Relaxed structures: C5H8NO3PS

Hydrostatic pressure was applied to C5H8NO3PS. The atoms and the lattice relaxed at each pressure.

C5H8NO3PS (P21/c), relaxed in r2SCAN+D3(BJ):
{"group": "P2_1/c", "cell": {"a": 7.77, "b": 10.853, "c": 9.038, "beta": 95.12}, "sites": [["C", "4e", 0.1968, 0.0258, 0.9336], ["C", "4e", 0.2533, 0.1342, 0.8749], ["C", "4e", 0.3743, 0.2049, 0.9598], ["C", "4e", 0.3766, 0.0563, 0.1541], ["C", "4e", 0.4382, 0.1651, 0.1003], ["H", "4e", 0.0972, 0.7258, 0.8405], ["H", "4e", 0.1046, 0.5353, 0.3745], ["H", "4e", 0.1166, 0.0589, 0.4139], ["H", "4e", 0.2027, 0.162, 0.7647], ["H", "4e", 0.2184, 0.5937, 0.6143], ["H", "4e", 0.4193, 0.0182, 0.2618], ["H", "4e", 0.4218, 0.2094, 0.4178], ["H", "4e", 0.4635, 0.7167, 0.3335], ["N", "4e", 0.2582, 0.5092, 0.5706], ["O", "4e", 0.033, 0.7356, 0.932], ["O", "4e", 0.0411, 0.1142, 0.3473], ["O", "4e", 0.1811, 0.7255, 0.6882], ["P", "4e", 0.1169, 0.6742, 0.0794], ["S", "4e", 0.2946, 0.5511, 0.0363]]}

C5H8NO3PS (P21/c), relaxed in HSE06+D3(BJ):
{"group": "P2_1/c", "cell": {"a": 7.83, "b": 10.886, "c": 9.031, "beta": 95.7}, "sites": [["C", "4e", 0.1988, 0.0254, 0.9352], ["C", "4e", 0.2545, 0.1332, 0.8767], ["C", "4e", 0.3751, 0.2032, 0.962], ["C", "4e", 0.3777, 0.0555, 0.1558], ["C", "4e", 0.4387, 0.1636, 0.1026], ["H", "4e", 0.0991, 0.7242, 0.8378], ["H", "4e", 0.1071, 0.5353, 0.3752], ["H", "4e", 0.1132, 0.06, 0.4164], ["H", "4e", 0.2037, 0.1607, 0.7662], ["H", "4e", 0.2213, 0.594, 0.6149], ["H", "4e", 0.421, 0.0177, 0.2639], ["H", "4e", 0.4227, 0.2116, 0.4202], ["H", "4e", 0.4634, 0.715, 0.3305], ["N", "4e", 0.2604, 0.5095, 0.5719], ["O", "4e", 0.0351, 0.7329, 0.928], ["O", "4e", 0.0364, 0.114, 0.3507], ["O", "4e", 0.1827, 0.7256, 0.6845], ["P", "4e", 0.1193, 0.6737, 0.0766], ["S", "4e", 0.2957, 0.5514, 0.0355]]}

C5H8NO3PS (P21/c), at 1.5 GPa, relaxed in r2SCAN+D3(BJ) (doubtful: two programs disagree under rVV10):
{"group": "P2_1/c", "cell": {"a": 7.53, "b": 10.577, "c": 8.916, "beta": 94.0}, "sites": [["C", "4e", 0.196, 0.0275, 0.9288], ["C", "4e", 0.2566, 0.1366, 0.8654], ["C", "4e", 0.3787, 0.0625, 0.1497], ["C", "4e", 0.3804, 0.21, 0.9485], ["C", "4e", 0.4436, 0.1725, 0.0916], ["H", "4e", 0.0942, 0.7258, 0.8436], ["H", "4e", 0.1007, 0.5356, 0.372], ["H", "4e", 0.1249, 0.0557, 0.4062], ["H", "4e", 0.207, 0.1626, 0.7531], ["H", "4e", 0.2158, 0.591, 0.6152], ["H", "4e", 0.4215, 0.0247, 0.2591], ["H", "4e", 0.4315, 0.2035, 0.4035], ["H", "4e", 0.4559, 0.7268, 0.3438], ["N", "4e", 0.2571, 0.5055, 0.568], ["O", "4e", 0.0273, 0.7358, 0.9378], ["O", "4e", 0.0459, 0.1103, 0.3374], ["O", "4e", 0.1825, 0.7249, 0.694], ["P", "4e", 0.1149, 0.6726, 0.0846], ["S", "4e", 0.2984, 0.5478, 0.0364]]}

C5H8NO3PS (P21/c), at 1.5 GPa, relaxed in rVV10 (doubtful: two programs disagree under rVV10):
{"group": "P2_1/c", "cell": {"a": 7.519, "b": 10.738, "c": 8.978, "beta": 94.28}, "sites": [["C", "4e", 0.1956, 0.0264, 0.9286], ["C", "4e", 0.2535, 0.1354, 0.8652], ["C", "4e", 0.3764, 0.21, 0.9485], ["C", "4e", 0.3799, 0.0636, 0.1499], ["C", "4e", 0.4416, 0.1737, 0.0917], ["H", "4e", 0.0968, 0.7256, 0.8434], ["H", "4e", 0.1009, 0.5373, 0.3715], ["H", "4e", 0.125, 0.0566, 0.4046], ["H", "4e", 0.2026, 0.1606, 0.7527], ["H", "4e", 0.2201, 0.5913, 0.6149], ["H", "4e", 0.4251, 0.0268, 0.2593], ["H", "4e", 0.4253, 0.2036, 0.4034], ["H", "4e", 0.4584, 0.7289, 0.3435], ["N", "4e", 0.259, 0.5058, 0.568], ["O", "4e", 0.0273, 0.7345, 0.9367], ["O", "4e", 0.0446, 0.1109, 0.3356], ["O", "4e", 0.1904, 0.7264, 0.6937], ["P", "4e", 0.1193, 0.6714, 0.0844], ["S", "4e", 0.3026, 0.5457, 0.0352]]}

C5H8NO3PS (P21/c), at 1.5 GPa, relaxed in HSE06+D3(BJ):
{"group": "P2_1/c", "cell": {"a": 7.566, "b": 10.63, "c": 8.891, "beta": 94.53}, "sites": [["C", "4e", 0.1976, 0.0273, 0.9305], ["C", "4e", 0.2566, 0.136, 0.8677], ["C", "4e", 0.3799, 0.2088, 0.9515], ["C", "4e", 0.3799, 0.0614, 0.1518], ["C", "4e", 0.4435, 0.1711, 0.0948], ["H", "4e", 0.0967, 0.7243, 0.8407], ["H", "4e", 0.1029, 0.5353, 0.3722], ["H", "4e", 0.1213, 0.0571, 0.408], ["H", "4e", 0.2065, 0.1621, 0.755], ["H", "4e", 0.2194, 0.5916, 0.6155], ["H", "4e", 0.4239, 0.0239, 0.2615], ["H", "4e", 0.4304, 0.205, 0.4071], ["H", "4e", 0.4564, 0.7251, 0.3398], ["N", "4e", 0.2594, 0.506, 0.5694], ["O", "4e", 0.0297, 0.7329, 0.9337], ["O", "4e", 0.0411, 0.1106, 0.3403], ["O", "4e", 0.1855, 0.7254, 0.6902], ["P", "4e", 0.118, 0.6721, 0.0818], ["S", "4e", 0.2999, 0.5475, 0.0355]]}

C5H8NO3PS (P21/c), at 3 GPa, relaxed in r2SCAN+D3(BJ):
{"group": "P2_1/c", "cell": {"a": 7.358, "b": 10.414, "c": 8.832, "beta": 93.33}, "sites": [["C", "4e", 0.1951, 0.0277, 0.9258], ["C", "4e", 0.2574, 0.1376, 0.8595], ["C", "4e", 0.3806, 0.0658, 0.1468], ["C", "4e", 0.3828, 0.2131, 0.9416], ["C", "4e", 0.4465, 0.1771, 0.0863], ["H", "4e", 0.0937, 0.7261, 0.8452], ["H", "4e", 0.0978, 0.5368, 0.3704], ["H", "4e", 0.1306, 0.0541, 0.4015], ["H", "4e", 0.2076, 0.1626, 0.746], ["H", "4e", 0.2154, 0.5903, 0.6154], ["H", "4e", 0.4245, 0.028, 0.257], ["H", "4e", 0.4352, 0.1997, 0.3948], ["H", "4e", 0.4518, 0.7335, 0.3501], ["N", "4e", 0.2571, 0.5041, 0.5661], ["O", "4e", 0.0246, 0.7365, 0.9411], ["O", "4e", 0.0497, 0.109, 0.3315], ["O", "4e", 0.1853, 0.7249, 0.6974], ["P", "4e", 0.1142, 0.6717, 0.0875], ["S", "4e", 0.3009, 0.5451, 0.0361]]}

C5H8NO3PS (P21/c), at 3 GPa, relaxed in rVV10:
{"group": "P2_1/c", "cell": {"a": 7.376, "b": 10.524, "c": 8.902, "beta": 93.6}, "sites": [["C", "4e", 0.1949, 0.0278, 0.9257], ["C", "4e", 0.2568, 0.1372, 0.8592], ["C", "4e", 0.3817, 0.0671, 0.147], ["C", "4e", 0.3826, 0.213, 0.9412], ["C", "4e", 0.4467, 0.1779, 0.0861], ["H", "4e", 0.0938, 0.7256, 0.8457], ["H", "4e", 0.0973, 0.5367, 0.3702], ["H", "4e", 0.1312, 0.0541, 0.4001], ["H", "4e", 0.2067, 0.1616, 0.7455], ["H", "4e", 0.2171, 0.5896, 0.6156], ["H", "4e", 0.427, 0.0299, 0.2572], ["H", "4e", 0.4347, 0.2003, 0.3941], ["H", "4e", 0.4515, 0.7347, 0.3502], ["N", "4e", 0.2579, 0.5035, 0.5664], ["O", "4e", 0.0227, 0.7353, 0.9406], ["O", "4e", 0.0488, 0.1084, 0.3296], ["O", "4e", 0.1898, 0.7254, 0.6976], ["P", "4e", 0.1168, 0.6707, 0.0877], ["S", "4e", 0.304, 0.5437, 0.0355]]}

C5H8NO3PS (P21/c), at 3 GPa, relaxed in HSE06+D3(BJ):
{"group": "P2_1/c", "cell": {"a": 7.391, "b": 10.453, "c": 8.804, "beta": 93.82}, "sites": [["C", "4e", 0.1966, 0.0277, 0.9274], ["C", "4e", 0.2573, 0.1372, 0.8616], ["C", "4e", 0.3815, 0.0651, 0.149], ["C", "4e", 0.382, 0.2123, 0.9446], ["C", "4e", 0.4461, 0.1761, 0.0894], ["H", "4e", 0.0954, 0.7245, 0.8427], ["H", "4e", 0.0998, 0.5365, 0.3708], ["H", "4e", 0.1272, 0.0552, 0.403], ["H", "4e", 0.2073, 0.1622, 0.7476], ["H", "4e", 0.2186, 0.5908, 0.6159], ["H", "4e", 0.4265, 0.0275, 0.2595], ["H", "4e", 0.4338, 0.2006, 0.3983], ["H", "4e", 0.4526, 0.7322, 0.3461], ["N", "4e", 0.2592, 0.5044, 0.5676], ["O", "4e", 0.0263, 0.7336, 0.9376], ["O", "4e", 0.0451, 0.1088, 0.3339], ["O", "4e", 0.1872, 0.725, 0.6943], ["P", "4e", 0.1169, 0.6712, 0.0853], ["S", "4e", 0.3026, 0.5452, 0.0357]]}

C5H8NO3PS (P21/c), at 4.5 GPa, relaxed in r2SCAN+D3(BJ):
{"group": "P2_1/c", "cell": {"a": 7.246, "b": 10.264, "c": 8.77, "beta": 92.89}, "sites": [["C", "4e", 0.1945, 0.0284, 0.9236], ["C", "4e", 0.2591, 0.1389, 0.8556], ["C", "4e", 0.3822, 0.0676, 0.145], ["C", "4e", 0.3864, 0.2154, 0.9374], ["C", "4e", 0.4498, 0.1798, 0.0832], ["H", "4e", 0.0926, 0.7261, 0.8468], ["H", "4e", 0.095, 0.5368, 0.3692], ["H", "4e", 0.1353, 0.0527, 0.398], ["H", "4e", 0.2094, 0.1638, 0.7414], ["H", "4e", 0.2139, 0.59, 0.6155], ["H", "4e", 0.4263, 0.0291, 0.2557], ["H", "4e", 0.4406, 0.1968, 0.3896], ["H", "4e", 0.4473, 0.7373, 0.3535], ["N", "4e", 0.2567, 0.5031, 0.5648], ["O", "4e", 0.0219, 0.737, 0.9439], ["O", "4e", 0.053, 0.1076, 0.3268], ["O", "4e", 0.1862, 0.7246, 0.7004], ["P", "4e", 0.1128, 0.6709, 0.0901], ["S", "4e", 0.3017, 0.5426, 0.0369]]}

C5H8NO3PS (P21/c), at 4.5 GPa, relaxed in rVV10:
{"group": "P2_1/c", "cell": {"a": 7.258, "b": 10.379, "c": 8.842, "beta": 93.16}, "sites": [["C", "4e", 0.1942, 0.0281, 0.9236], ["C", "4e", 0.2581, 0.1379, 0.8552], ["C", "4e", 0.3832, 0.069, 0.1451], ["C", "4e", 0.3854, 0.2151, 0.9366], ["C", "4e", 0.4494, 0.1809, 0.0827], ["H", "4e", 0.0926, 0.7257, 0.8471], ["H", "4e", 0.0946, 0.5374, 0.3693], ["H", "4e", 0.1361, 0.0527, 0.3969], ["H", "4e", 0.208, 0.1619, 0.7407], ["H", "4e", 0.2159, 0.5893, 0.6159], ["H", "4e", 0.4289, 0.0316, 0.2559], ["H", "4e", 0.4391, 0.1977, 0.3883], ["H", "4e", 0.4478, 0.739, 0.3542], ["N", "4e", 0.2577, 0.5027, 0.5651], ["O", "4e", 0.02, 0.7359, 0.9432], ["O", "4e", 0.0526, 0.1072, 0.3253], ["O", "4e", 0.1905, 0.7252, 0.7005], ["P", "4e", 0.1151, 0.67, 0.0902], ["S", "4e", 0.3049, 0.5416, 0.0363]]}

C5H8NO3PS (P21/c), at 4.5 GPa, relaxed in HSE06+D3(BJ):
{"group": "P2_1/c", "cell": {"a": 7.263, "b": 10.301, "c": 8.741, "beta": 93.3}, "sites": [["C", "4e", 0.1958, 0.0282, 0.9252], ["C", "4e", 0.2589, 0.1383, 0.8573], ["C", "4e", 0.3831, 0.0673, 0.1469], ["C", "4e", 0.3854, 0.2147, 0.9396], ["C", "4e", 0.4493, 0.1793, 0.0857], ["H", "4e", 0.0936, 0.7246, 0.8447], ["H", "4e", 0.0969, 0.5368, 0.3698], ["H", "4e", 0.1322, 0.0536, 0.3989], ["H", "4e", 0.2091, 0.1628, 0.7424], ["H", "4e", 0.2171, 0.5902, 0.6163], ["H", "4e", 0.4283, 0.0294, 0.2581], ["H", "4e", 0.4391, 0.1977, 0.392], ["H", "4e", 0.4482, 0.7368, 0.3505], ["N", "4e", 0.2587, 0.5032, 0.5663], ["O", "4e", 0.0229, 0.7341, 0.9408], ["O", "4e", 0.0489, 0.1074, 0.3287], ["O", "4e", 0.1878, 0.7246, 0.6976], ["P", "4e", 0.1151, 0.6705, 0.0882], ["S", "4e", 0.3036, 0.5431, 0.0365]]}
